Relaxed structures: SiO2

Hydrostatic pressure was applied to SiO2. The atoms and the lattice relaxed at each pressure.

SiO2 (P3221), relaxed in mBEEF (VASP):
{"group": "P3_221", "cell": {"a": 4.975, "c": 5.46}, "sites": [["O", "6c", 0.1626, 0.7461, 0.5362], ["Si", "3a", 0, 0.4773, "1/3"]]}

SiO2 (P3221), at 4 GPa, relaxed in r2SCAN (our DFT code):
{"group": "P3_221", "cell": {"a": 4.77, "c": 5.304}, "sites": [["O", "6c", 0.1173, 0.7114, 0.5639], ["Si", "3a", 0, 0.4567, "1/3"]]}

SiO2 (P3221), at 4 GPa, relaxed in mBEEF (VASP):
{"group": "P3_221", "cell": {"a": 4.821, "c": 5.335}, "sites": [["O", "6c", 0.1306, 0.7206, 0.5566], ["Si", "3a", 0, 0.4623, "1/3"]]}

SiO2 (P3221), at 8 GPa, relaxed in r2SCAN (our DFT code):
{"group": "P3_221", "cell": {"a": 4.66, "c": 5.239}, "sites": [["O", "6c", 0.1004, 0.7008, 0.5712], ["Si", "3a", 0, 0.4493, "1/3"]]}

SiO2 (P3221), at 8 GPa, relaxed in mBEEF (VASP):
{"group": "P3_221", "cell": {"a": 4.711, "c": 5.254}, "sites": [["O", "6c", 0.1121, 0.7079, 0.5661], ["Si", "3a", 0, 0.4539, "1/3"]]}

SiO2 (P3221), at 12 GPa, relaxed in r2SCAN (our DFT code):
{"group": "P3_221", "cell": {"a": 4.571, "c": 5.195}, "sites": [["O", "6c", 0.0874, 0.6936, 0.5756], ["Si", "3a", 0, 0.4438, "1/3"]]}

SiO2 (P3221), at 12 GPa, relaxed in PBEsol (VASP):
{"group": "P3_221", "cell": {"a": 4.554, "c": 5.207}, "sites": [["O", "6c", 0.08, 0.6899, 0.578], ["Si", "3a", 0, 0.4412, "1/3"]]}

SiO2 (P3221), at 12 GPa, relaxed in mBEEF (VASP):
{"group": "P3_221", "cell": {"a": 4.619, "c": 5.205}, "sites": [["O", "6c", 0.0984, 0.6997, 0.5715], ["Si", "3a", 0, 0.4479, "1/3"]]}
